Relaxed structures: Ga2Al3N3P2

In Ga2Al3N3P2, every Ga atom was replaced by B or In. Each began in the structure of Ga2Al3N3P2, and the atoms and the lattice relaxed within its symmetry.

Ga2Al3N3P2 (R3m), relaxed in r2SCAN (VASP):
{"group": "R3m", "cell": {"a": 3.399, "c": 42.571}, "sites": [["Al", "3a", 0, 0, 0.2005], ["Al", "3a", 0, 0, 0.5911], ["Al", "3a", 0, 0, 0.8099], ["Ga", "3a", 0, 0, 0.0041], ["Ga", "3a", 0, 0, 0.3971], ["N", "3a", 0, 0, 0.0499], ["N", "3a", 0, 0, 0.2449], ["N", "3a", 0, 0, 0.8545], ["P", "3a", 0, 0, 0.4519], ["P", "3a", 0, 0, 0.6461]]}

Ga2Al3N3P2 (R3m), relaxed in PBEsol (VASP):
{"group": "R3m", "cell": {"a": 3.383, "c": 42.79}, "sites": [["Al", "3a", 0, 0, 0.1896], ["Al", "3a", 0, 0, 0.4093], ["Al", "3a", 0, 0, 0.7995], ["Ga", "3a", 0, 0, 0.6032], ["Ga", "3a", 0, 0, 0.9955], ["N", "3a", 0, 0, 0.1452], ["N", "3a", 0, 0, 0.755], ["N", "3a", 0, 0, 0.9501], ["P", "3a", 0, 0, 0.3542], ["P", "3a", 0, 0, 0.5485]]}

Ga2Al3N3P2 (R3m), relaxed in MS0 (VASP):
{"group": "R3m", "cell": {"a": 3.408, "c": 42.474}, "sites": [["Al", "3a", 0, 0, 0.1902], ["Al", "3a", 0, 0, 0.4087], ["Al", "3a", 0, 0, 0.7994], ["Ga", "3a", 0, 0, 0.6034], ["Ga", "3a", 0, 0, 0.996], ["N", "3a", 0, 0, 0.1454], ["N", "3a", 0, 0, 0.7549], ["N", "3a", 0, 0, 0.9504], ["P", "3a", 0, 0, 0.3535], ["P", "3a", 0, 0, 0.5481]]}

B2Al3N3P2 (R3m), unstable to distortion according to a learned potential, relaxed in PBEsol (VASP):
{"group": "R3m", "cell": {"a": 3.085, "c": 40.645}, "sites": [["Al", "3a", 0, 0, 0.1928], ["Al", "3a", 0, 0, 0.4024], ["Al", "3a", 0, 0, 0.798], ["B", "3a", 0, 0, 0.6085], ["B", "3a", 0, 0, 0.9923], ["N", "3a", 0, 0, 0.1468], ["N", "3a", 0, 0, 0.7515], ["N", "3a", 0, 0, 0.9534], ["P", "3a", 0, 0, 0.3438], ["P", "3a", 0, 0, 0.5604]]}

B2Al3N3P2 (R3m), unstable to distortion according to a learned potential, relaxed in MS0 (VASP):
{"group": "R3m", "cell": {"a": 3.137, "c": 39.991}, "sites": [["Al", "3a", 0, 0, 0.2011], ["Al", "3a", 0, 0, 0.5972], ["Al", "3a", 0, 0, 0.8056], ["B", "3a", 0, 0, 0.0077], ["B", "3a", 0, 0, 0.393], ["N", "3a", 0, 0, 0.0472], ["N", "3a", 0, 0, 0.2481], ["N", "3a", 0, 0, 0.8524], ["P", "3a", 0, 0, 0.4412], ["P", "3a", 0, 0, 0.6566]]}

In2Al3N3P2 (R3m), relaxed in PBEsol (VASP):
{"group": "R3m", "cell": {"a": 3.502, "c": 44.754}, "sites": [["Al", "3a", 0, 0, 0.2002], ["Al", "3a", 0, 0, 0.5872], ["Al", "3a", 0, 0, 0.8132], ["In", "3a", 0, 0, 0.003], ["In", "3a", 0, 0, 0.4009], ["N", "3a", 0, 0, 0.0504], ["N", "3a", 0, 0, 0.2426], ["N", "3a", 0, 0, 0.8556], ["P", "3a", 0, 0, 0.4572], ["P", "3a", 0, 0, 0.6397]]}

In2Al3N3P2 (R3m), relaxed in MS0 (VASP):
{"group": "R3m", "cell": {"a": 3.526, "c": 44.72}, "sites": [["Al", "3a", 0, 0, 0.2002], ["Al", "3a", 0, 0, 0.5874], ["Al", "3a", 0, 0, 0.813], ["In", "3a", 0, 0, 0.0027], ["In", "3a", 0, 0, 0.4009], ["N", "3a", 0, 0, 0.0505], ["N", "3a", 0, 0, 0.2424], ["N", "3a", 0, 0, 0.8553], ["P", "3a", 0, 0, 0.4577], ["P", "3a", 0, 0, 0.6398]]}

In2Al3N3P2 (R3m), held on the lattice of Ga2Al3N3P2, relaxed in r2SCAN (VASP):
{"group": "R3m", "cell": {"a": 3.399, "c": 42.569}, "sites": [["Al", "3a", 0, 0, 0.1866], ["Al", "3a", 0, 0, 0.4135], ["Al", "3a", 0, 0, 0.8001], ["In", "3a", 0, 0, 0.5988], ["In", "3a", 0, 0, 0.9974], ["N", "3a", 0, 0, 0.1436], ["N", "3a", 0, 0, 0.757], ["N", "3a", 0, 0, 0.9492], ["P", "3a", 0, 0, 0.3611], ["P", "3a", 0, 0, 0.5426]]}

In2Al3N3P2 (R3m), held on the lattice of Ga2Al3N3P2, relaxed in PBEsol (VASP):
{"group": "R3m", "cell": {"a": 3.383, "c": 42.79}, "sites": [["Al", "3a", 0, 0, 0.1862], ["Al", "3a", 0, 0, 0.4141], ["Al", "3a", 0, 0, 0.8003], ["In", "3a", 0, 0, 0.5986], ["In", "3a", 0, 0, 0.997], ["N", "3a", 0, 0, 0.1432], ["N", "3a", 0, 0, 0.757], ["N", "3a", 0, 0, 0.9492], ["P", "3a", 0, 0, 0.3615], ["P", "3a", 0, 0, 0.5428]]}

In2Al3N3P2 (R3m), held on the lattice of Ga2Al3N3P2, relaxed in MS0 (VASP):
{"group": "R3m", "cell": {"a": 3.408, "c": 42.473}, "sites": [["Al", "3a", 0, 0, 0.1865], ["Al", "3a", 0, 0, 0.4137], ["Al", "3a", 0, 0, 0.8002], ["In", "3a", 0, 0, 0.5989], ["In", "3a", 0, 0, 0.9975], ["N", "3a", 0, 0, 0.1435], ["N", "3a", 0, 0, 0.7571], ["N", "3a", 0, 0, 0.9491], ["P", "3a", 0, 0, 0.3612], ["P", "3a", 0, 0, 0.5423]]}
